Relaxed structures: TiSnSe2Te2

In a sheet of TiSnSe2Te2, every Sn atom was replaced by Mo or Pb. Each began in the structure of TiSnSe2Te2, and the atoms and the in-plane lattice relaxed within its symmetry.

A sheet of TiSnSe2Te2, relaxed in r2SCAN (VASP):
6
Lattice="6.872 0 0 0 3.7658 0 0 0 16.3121" pbc="T T F"
Te 2.184 0 6.471
Se 5.81 1.883 6.669
Ti 6.737 0 8.08
Sn 3.472 1.883 8.287
Se 4.795 0 9.746
Te 1.054 1.883 9.883

A sheet of TiSnSe2Te2, relaxed in PBEsol (VASP):
6
Lattice="6.9666 0 0 0 3.56 0 0 0 16.3121" pbc="T T F"
Te 2.167 0 6.458
Se 5.786 1.78 6.609
Ti 6.815 0 7.989
Sn 3.56 1.78 8.404
Se 5.024 0 9.804
Te 1.031 1.78 9.872

A sheet of TiMoSe2Te2, unstable to distortion according to a learned potential, relaxed in r2SCAN (VASP):
6
Lattice="6.1337 0 0 0 3.5436 0 0 0 16.4399" pbc="T T F"
Te 2.049 0 6.453
Se 5.16 1.772 6.663
Ti 6.005 0 8.216
Mo 3.12 1.772 8.252
Se 4.095 0 9.825
Te 1.039 1.772 10.039

A sheet of TiMoSe2Te2, unstable to distortion according to a learned potential, relaxed in PBEsol (VASP):
6
Lattice="5.9349 0 0 0 3.4454 0 0 0 16.4399" pbc="T T F"
Te 1.964 0 6.423
Se 4.992 1.723 6.614
Ti 5.823 0 8.216
Mo 3.039 1.723 8.254
Se 3.957 0 9.866
Te 0.998 1.723 10.074

A sheet of TiPbSe2Te2, unstable to distortion according to a learned potential, relaxed in r2SCAN (VASP):
6
Lattice="7.2537 0 0 0 3.6504 0 0 0 16.5144" pbc="T T F"
Te 2.176 0 6.502
Se 6.057 1.825 6.681
Ti 7.082 0 8.013
Pb 3.692 1.825 8.572
Se 5.44 0 9.937
Te 0.94 1.825 9.969

A sheet of TiPbSe2Te2, unstable to distortion according to a learned potential, relaxed in PBEsol (VASP):
6
Lattice="7.21 0 0 0 3.5623 0 0 0 16.5144" pbc="T T F"
Te 2.159 0 6.537
Se 5.937 1.781 6.664
Ti 7.036 0 7.955
Pb 3.691 1.781 8.616
Te 0.883 1.781 9.931
Se 5.528 0 9.97

A sheet of TiPbSe2Te2, held on the lattice of TiSnSe2Te2, relaxed in r2SCAN (VASP):
6
Lattice="6.873 0 0 0 3.765 0 0 0 16.3121" pbc="T T F"
Te 2.096 0 6.414
Se 5.782 1.882 6.593
Ti 6.716 0 7.949
Pb 3.479 1.882 8.401
Se 5.116 0 9.887
Te 0.866 1.882 9.892

A sheet of TiPbSe2Te2, held on the lattice of TiSnSe2Te2, relaxed in PBEsol (VASP):
6
Lattice="6.9658 0 0 0 3.5606 0 0 0 16.3121" pbc="T T F"
Te 2.092 0 6.388
Se 5.765 1.78 6.563
Ti 6.803 0 7.904
Pb 3.558 1.78 8.476
Se 5.294 0 9.921
Te 0.87 1.78 9.884
